Relaxed structures: W2MoSi6

Biaxial strain was applied to W2MoSi6 in the (010) plane. Positive strain is tensile. Indices refer to the conventional cell of the ordered crystal (C2/m). On the tetragonal axes of the simpler crystal in which Mo and W aren't told apart, (010) is of the type {100}. The atoms and the rest of the lattice relaxed, so that the only stress is the imposed one.

W2MoSi6 (C2/m), relaxed in r2SCAN:
{"group": "C2/m", "cell": {"a": 8.443, "b": 3.207, "c": 9.631, "beta": 112.35}, "sites": [["Mo", "2c", 0, 0, 0.5], ["Si", "4i", 0.1648, 0.5, 0.3885], ["Si", "4i", 0.165, 0.5, 0.721], ["Si", "4i", 0.1651, 0.5, 0.0554], ["W", "4i", 0, 0, 0.8332]]}

W2MoSi6 (C2/m), relaxed in r2SCAN+SOC:
{"group": "C2/m", "cell": {"a": 8.441, "b": 3.206, "c": 9.632, "beta": 112.36}, "sites": [["Mo", "2c", 0, 0, 0.5], ["Si", "4i", 0.1648, 0.5, 0.3885], ["Si", "4i", 0.1651, 0.5, 0.7211], ["Si", "4i", 0.1651, 0.5, 0.0555], ["W", "4i", 0.0001, 0, 0.8332]]}

W2MoSi6 (C2/m), -1% biaxial strain in the (010) plane, relaxed in r2SCAN:
{"group": "C2/m", "cell": {"a": 8.359, "b": 3.223, "c": 9.535, "beta": 112.35}, "sites": [["Mo", "2c", 0, 0, 0.5], ["Si", "4i", 0.1651, 0.5, 0.3886], ["Si", "4i", 0.1652, 0.5, 0.7211], ["Si", "4i", 0.1654, 0.5, 0.0555], ["W", "4i", 0, 0, 0.1668]]}

W2MoSi6 (C2/m), -1% biaxial strain in the (010) plane, relaxed in PBEsol:
{"group": "C2/m", "cell": {"a": 8.363, "b": 3.214, "c": 9.505, "beta": 112.26}, "sites": [["Mo", "2c", 0, 0, 0.5], ["Si", "4i", 0.1655, 0.5, 0.3889], ["Si", "4i", 0.1655, 0.5, 0.721], ["Si", "4i", 0.1658, 0.5, 0.0557], ["W", "4i", 0.0001, 0, 0.1669]]}

W2MoSi6 (C2/m), -0.5% biaxial strain in the (010) plane, relaxed in r2SCAN:
{"group": "C2/m", "cell": {"a": 8.401, "b": 3.214, "c": 9.583, "beta": 112.35}, "sites": [["Mo", "2c", 0, 0, 0.5], ["Si", "4i", 0.1649, 0.5, 0.3885], ["Si", "4i", 0.1651, 0.5, 0.721], ["Si", "4i", 0.1652, 0.5, 0.0555], ["W", "4i", 0, 0, 0.8332]]}

W2MoSi6 (C2/m), -0.5% biaxial strain in the (010) plane, relaxed in PBEsol:
{"group": "C2/m", "cell": {"a": 8.405, "b": 3.205, "c": 9.553, "beta": 112.26}, "sites": [["Mo", "2c", 0, 0, 0.5], ["Si", "4i", 0.1653, 0.5, 0.3889], ["Si", "4i", 0.1654, 0.5, 0.721], ["Si", "4i", 0.1657, 0.5, 0.0556], ["W", "4i", 0, 0, 0.1669]]}

W2MoSi6 (C2/m), +0.5% biaxial strain in the (010) plane, relaxed in r2SCAN:
{"group": "C2/m", "cell": {"a": 8.485, "b": 3.199, "c": 9.68, "beta": 112.35}, "sites": [["Mo", "2c", 0, 0, 0.5], ["Si", "4i", 0.1646, 0.5, 0.3884], ["Si", "4i", 0.1649, 0.5, 0.721], ["Si", "4i", 0.1649, 0.5, 0.0554], ["W", "4i", 0.0001, 0, 0.8332]]}

W2MoSi6 (C2/m), +0.5% biaxial strain in the (010) plane, relaxed in PBEsol:
{"group": "C2/m", "cell": {"a": 8.489, "b": 3.189, "c": 9.649, "beta": 112.26}, "sites": [["Mo", "2c", 0, 0, 0.5], ["Si", "4i", 0.1649, 0.5, 0.3887], ["Si", "4i", 0.1652, 0.5, 0.7209], ["Si", "4i", 0.1653, 0.5, 0.0555], ["W", "4i", 0, 0, 0.8331]]}

W2MoSi6 (C2/m), +1% biaxial strain in the (010) plane, relaxed in r2SCAN:
{"group": "C2/m", "cell": {"a": 8.527, "b": 3.192, "c": 9.728, "beta": 112.35}, "sites": [["Mo", "2c", 0, 0, 0.5], ["Si", "4i", 0.1644, 0.5, 0.3883], ["Si", "4i", 0.1648, 0.5, 0.0553], ["Si", "4i", 0.1648, 0.5, 0.721], ["W", "4i", 0.0001, 0, 0.8332]]}

W2MoSi6 (C2/m), +1% biaxial strain in the (010) plane, relaxed in PBEsol:
{"group": "C2/m", "cell": {"a": 8.532, "b": 3.181, "c": 9.697, "beta": 112.26}, "sites": [["Mo", "2c", 0, 0, 0.5], ["Si", "4i", 0.1647, 0.5, 0.3886], ["Si", "4i", 0.1651, 0.5, 0.7209], ["Si", "4i", 0.1652, 0.5, 0.0555], ["W", "4i", 0, 0, 0.8331]]}

W2MoSi6 (C2/m), +1% biaxial strain in the (010) plane, relaxed in r2SCAN+SOC:
{"group": "C2/m", "cell": {"a": 8.525, "b": 3.191, "c": 9.728, "beta": 112.36}, "sites": [["Mo", "2c", 0, 0, 0.5], ["Si", "4i", 0.1644, 0.5, 0.3883], ["Si", "4i", 0.1648, 0.5, 0.0554], ["Si", "4i", 0.1649, 0.5, 0.721], ["W", "4i", 0.0001, 0, 0.8332]]}

W2MoSi6 (C2/m), +1% biaxial strain in the (010) plane, other dimensions held, relaxed in r2SCAN:
{"group": "C2/m", "cell": {"a": 8.527, "b": 3.207, "c": 9.728, "beta": 112.35}, "sites": [["Mo", "2c", 0, 0, 0.5], ["Si", "4i", 0.1643, 0.5, 0.3883], ["Si", "4i", 0.1647, 0.5, 0.0553], ["Si", "4i", 0.1647, 0.5, 0.721], ["W", "4i", 0.0001, 0, 0.8332]]}

W2MoSi6 (C2/m), +1% biaxial strain in the (010) plane, other dimensions held, relaxed in PBEsol:
{"group": "C2/m", "cell": {"a": 8.532, "b": 3.197, "c": 9.697, "beta": 112.26}, "sites": [["Mo", "2c", 0, 0, 0.5], ["Si", "4i", 0.1647, 0.5, 0.3886], ["Si", "4i", 0.165, 0.5, 0.7209], ["Si", "4i", 0.1651, 0.5, 0.0555], ["W", "4i", 0, 0, 0.8331]]}
